Relaxed structures: TiNbSi4

The amount of Zr in TiNbSi4 was varied, by putting it in place of one Ti atom in cells of 36 and 24 atoms. In each cell the atoms and the lattice relaxed.

TiNbSi4 (F222), relaxed in LDA (Quantum ESPRESSO):
{"group": "F222", "cell": {"a": 4.749, "b": 8.198, "c": 8.529}, "sites": [["Nb", "4b", 0, 0, 0.5], ["Si", "8f", 0, 0.162, 0], ["Si", "8i", 0.25, 0.094, 0.25], ["Ti", "4d", 0.25, 0.25, 0.75]]}

Zr substituting for Ti in TiNbSi4 (F222), 16.7% Zr, relaxed in LDA (Quantum ESPRESSO):
{"group": "C222", "cell": {"a": 8.548, "b": 14.351, "c": 8.233}, "sites": [["Nb", "4k", 0.25, 0.25, 0.2478], ["Nb", "8l", 0.2499, 0.4166, 0.75], ["Si", "4i", 0, 0, 0.3429], ["Si", "4j", 0, 0.5, 0.1528], ["Si", "4k", 0.25, 0.25, 0.5865], ["Si", "4k", 0.25, 0.25, 0.9112], ["Si", "8l", 0.0005, 0.1662, 0.8442], ["Si", "8l", 0.0006, 0.3302, 0.6585], ["Si", "8l", 0.2444, 0.0855, 0.4093], ["Si", "8l", 0.2496, 0.4166, 0.0866], ["Ti", "2a", 0, 0, 0], ["Ti", "4g", 0, 0.333, 0], ["Ti", "4h", 0, 0.1668, 0.5], ["Zr", "2c", 0, 0.5, 0.5]]}

Zr substituting for Ti in TiNbSi4 (F222), 25% Zr, relaxed in LDA (Quantum ESPRESSO):
{"group": "I222", "cell": {"a": 8.253, "b": 8.574, "c": 9.578}, "sites": [["Nb", "8k", 0.2488, 0.2491, 0.8755], ["Si", "4e", 0.1523, 0.5, 0.5], ["Si", "4f", 0.1559, 0.5, 0], ["Si", "8k", 0.087, 0.2501, 0.6245], ["Si", "8k", 0.0912, 0.2556, 0.1286], ["Si", "8k", 0.1574, 0.0003, 0.2552], ["Ti", "2c", 0, 0, 0.5], ["Ti", "4j", 0, 0.5, 0.2512], ["Zr", "2a", 0, 0, 0]]}
